Relaxed structures: Au2O3

In Au2O3, every Au atom was replaced by As, In or Sb. Each began in the structure of Au2O3, and the atoms and the lattice relaxed within its symmetry.

Au2O3 (Fdd2), relaxed in PBEsol+D3 (GPAW):
{"group": "Fdd2", "cell": {"a": 10.689, "b": 12.993, "c": 3.761}, "sites": [["Au", "16b", 0.1175, 0.2963, 0.005], ["O", "8a", 0, 0, 0.4244], ["O", "16b", 0.0189, 0.1678, 0.8793]]}

As2O3 (Fdd2), relaxed in r2SCAN (VASP):
{"group": "Fdd2", "cell": {"a": 8.559, "b": 18.567, "c": 4.504}, "sites": [["As", "16b", 0.0923, 0.2062, 0.652], ["O", "8a", 0, 0, 0.5946], ["O", "16b", 0.0409, 0.2879, 0.4542]]}

As2O3 (Fdd2), relaxed in PBEsol (VASP):
{"group": "Fdd2", "cell": {"a": 8.583, "b": 18.279, "c": 4.525}, "sites": [["As", "16b", 0.0921, 0.2054, 0.6503], ["O", "8a", 0, 0, 0.5968], ["O", "16b", 0.0416, 0.2899, 0.4549]]}

In2O3 (Fdd2), relaxed in r2SCAN (VASP):
{"group": "Fdd2", "cell": {"a": 10.353, "b": 14.992, "c": 3.168}, "sites": [["In", "16b", 0.1198, 0.1942, 0.5109], ["O", "8a", 0, 0, 0.7113], ["O", "16b", 0.0203, 0.3282, 0.5369]]}

Sb2O3 (Fdd2), relaxed in r2SCAN (VASP):
{"group": "Fdd2", "cell": {"a": 9.171, "b": 19.992, "c": 4.834}, "sites": [["O", "8a", 0, 0, 0.5965], ["O", "16b", 0.0437, 0.2865, 0.456], ["Sb", "16b", 0.0933, 0.2027, 0.6493]]}

Sb2O3 (Fdd2), relaxed in PBEsol (VASP):
{"group": "Fdd2", "cell": {"a": 9.127, "b": 19.064, "c": 4.816}, "sites": [["O", "8a", 0, 0, 0.6023], ["O", "16b", 0.0459, 0.2901, 0.4561], ["Sb", "16b", 0.0934, 0.2005, 0.6463]]}

Sb2O3 (Fdd2), relaxed in PBEsol+D3 (GPAW) (doubtful: it relaxed to a cell whose proportions differ from the given one's by over 8%):
{"group": "Fdd2", "cell": {"a": 9.239, "b": 18.095, "c": 4.541}, "sites": [["O", "8a", 0, 0, 0.3896], ["O", "16b", 0.0422, 0.2054, 0.0389], ["Sb", "16b", 0.0969, 0.3015, 0.8628]]}

Sb2O3 (Fdd2), held on the lattice of Au2O3, relaxed in r2SCAN (VASP):
{"group": "Fdd2", "cell": {"a": 10.558, "b": 12.894, "c": 3.902}, "sites": [["O", "8a", 0, 0, 0.3622], ["O", "16b", 0.0053, 0.184, 0.0083], ["Sb", "16b", 0.1072, 0.3108, 0.9071]]}

Sb2O3 (Fdd2), held on the lattice of Au2O3, relaxed in PBEsol (VASP):
{"group": "Fdd2", "cell": {"a": 10.47, "b": 12.815, "c": 3.91}, "sites": [["O", "8a", 0, 0, 0.3689], ["O", "16b", 0.0018, 0.1823, 0.9956], ["Sb", "16b", 0.1053, 0.3138, 0.9165]]}
